Relaxed structures: TlI

Biaxial strain was applied to a sheet of TlI in its plane. Positive strain is tensile. Only the atoms relaxed in the strained cells.

A sheet of TlI, relaxed in r2SCAN (VASP):
4
Lattice="4.9631 0 0 0 4.9631 0 0 0 16.6957" pbc="T T F"
Tl 3.722 2.482 6.61
I 1.241 0 6.793
I 3.722 2.482 9.903
Tl 1.241 0 10.086

A sheet of TlI, relaxed in SCAN (VASP):
4
Lattice="4.9371 0 0 0 4.9371 0 0 0 16.6957" pbc="T T F"
Tl 3.703 2.469 6.633
I 1.234 0 6.787
I 3.703 2.469 9.908
Tl 1.234 0 10.063

A sheet of TlI, +1.5% biaxial strain in its plane, relaxed in r2SCAN (VASP):
4
Lattice="5.0375 0 0 0 5.0375 0 0 0 16.6957" pbc="T T F"
Tl 3.778 2.519 6.641
I 1.259 0 6.779
I 3.778 2.519 9.916
Tl 1.259 0 10.055

A sheet of TlI, +1.5% biaxial strain in its plane, relaxed in PBEsol (GPAW):
4
Lattice="4.9113 0 0 0 4.9113 0 0 0 16.6957" pbc="T T F"
Tl 3.683 2.456 6.687
I 1.228 0 6.786
I 3.683 2.456 9.91
Tl 1.228 0 10.009

A sheet of TlI, +1.5% biaxial strain in its plane, relaxed in PBE (ABINIT):
4
Lattice="5.0854 0 0 0 5.0854 0 0 0 16.6957" pbc="T T F"
I 1.271 0 6.688
Tl 3.814 2.543 6.691
Tl 1.271 0 10.005
I 3.814 2.543 10.007

A sheet of TlI, +1.5% biaxial strain in its plane, relaxed in SCAN (VASP):
4
Lattice="5.0113 0 0 0 5.0113 0 0 0 16.6957" pbc="T T F"
Tl 3.758 2.506 6.646
I 1.253 0 6.79
I 3.758 2.506 9.906
Tl 1.253 0 10.049

A sheet of TlI, +3% biaxial strain in its plane, relaxed in r2SCAN (VASP):
4
Lattice="5.112 0 0 0 5.112 0 0 0 16.6957" pbc="T T F"
Tl 3.834 2.556 6.666
I 1.278 0 6.773
I 3.834 2.556 9.923
Tl 1.278 0 10.029

A sheet of TlI, +3% biaxial strain in its plane, relaxed in PBEsol (GPAW):
4
Lattice="4.9839 0 0 0 4.9839 0 0 0 16.6957" pbc="T T F"
Tl 3.738 2.492 6.71
I 1.246 0 6.777
I 3.738 2.492 9.918
Tl 1.246 0 9.986

A sheet of TlI, +3% biaxial strain in its plane, relaxed in PBE (ABINIT):
4
Lattice="5.1605 0 0 0 5.1605 0 0 0 16.6957" pbc="T T F"
I 1.29 0 6.695
Tl 3.87 2.58 6.705
Tl 1.29 0 9.99
I 3.87 2.58 10

A sheet of TlI, +3% biaxial strain in its plane, relaxed in SCAN (VASP):
4
Lattice="5.0853 0 0 0 5.0853 0 0 0 16.6957" pbc="T T F"
Tl 3.814 2.543 6.662
I 1.271 0 6.79
I 3.814 2.543 9.905
Tl 1.271 0 10.034

A sheet of TlI, +4.5% biaxial strain in its plane, relaxed in r2SCAN (VASP):
4
Lattice="5.1864 0 0 0 5.1864 0 0 0 16.6957" pbc="T T F"
Tl 3.89 2.593 6.686
I 1.297 0 6.771
I 3.89 2.593 9.925
Tl 1.297 0 10.01

A sheet of TlI, +4.5% biaxial strain in its plane, relaxed in PBEsol (GPAW):
4
Lattice="5.0565 0 0 0 5.0565 0 0 0 16.6957" pbc="T T F"
Tl 3.792 2.528 6.727
I 1.264 0 6.775
I 3.792 2.528 9.921
Tl 1.264 0 9.969

A sheet of TlI, +4.5% biaxial strain in its plane, relaxed in PBE (ABINIT):
4
Lattice="5.2357 0 0 0 5.2357 0 0 0 16.6957" pbc="T T F"
I 1.309 0 6.703
Tl 3.927 2.618 6.719
Tl 1.309 0 9.976
I 3.927 2.618 9.993

A sheet of TlI, +4.5% biaxial strain in its plane, relaxed in SCAN (VASP):
4
Lattice="5.1594 0 0 0 5.1594 0 0 0 16.6957" pbc="T T F"
Tl 3.87 2.58 6.683
I 1.29 0 6.79
I 3.87 2.58 9.906
Tl 1.29 0 10.013
